Trigonal EuZn2PSb from first principles

EuZn2PSb was built from SrZn2PAs (P3m1; itself made from SrZn2P2 by substitution) by replacing Sr by Eu, then replacing As by Sb.

VASP relaxed the cell in PBEsol, with PBE PAW potentials (P, Zn, Sb, Eu), a 500 eV cutoff, Gaussian smearing of 0.1 eV. That geometry also served for LAK (VASP). A copy was also relaxed with the machine-learned potential PET-OMat-S.

Computing times, on virtual CPUs of a shared Intel Xeon server
Method | k-points | One run
PBEsol (VASP) | 10×10×5 | 3.5 min on 6 CPUs
LAK (VASP) | 10×10×5 | 7.6 min on 6 CPUs
PET-OMat-S | n/a | under 1 s on 1 CPU
One run is the wall time to compute the 5-atom cell from scratch, at fixed geometry with those k-points, plus any analysis of its bands, orbitals and charges, which differs between methods.

The formation energy's elemental references include orthorhombic P. PBEsol: Without U the 4f levels lie too near the Fermi level. LAK: Without U the 4f levels lie too near the Fermi level. The density of states is a broadened average over interpolated bands, and can be 20% or more from the value at the Fermi level itself. The spins were started parallel, and another order may lie lower.

Trigonal, P3m1 (No. 156), with a = 4.245 Å, c = 7.026 Å
P 1b (1/3, 2/3, 0.736)
Zn 1b (1/3, 2/3, 0.387), 1a (0, 0, 0.649)
Sb 1a (0, 0, 0.257)
Eu 1c (2/3, 1/3, 0.971)

Property | PBEsol | PET-OMat-S | LAK
Formation energy (eV/atom) | −0.570 | −0.564 | n/a
Spin moment per atom (μB) | 1.39 | n/a | 1.40
Volume per atom (Å³) | 21.93 | 23.41 | n/a
Bulk modulus (GPa) | n/a | 53 | n/a
Density of states at E_F (states/eV per atom) | 0.62 | n/a | 0.19

It has no band gap in PBEsol, and the states at the Fermi level are mainly Eu f.

At 0 K, PET-OMat-S finds no imaginary vibration in a supercell of 20 atoms.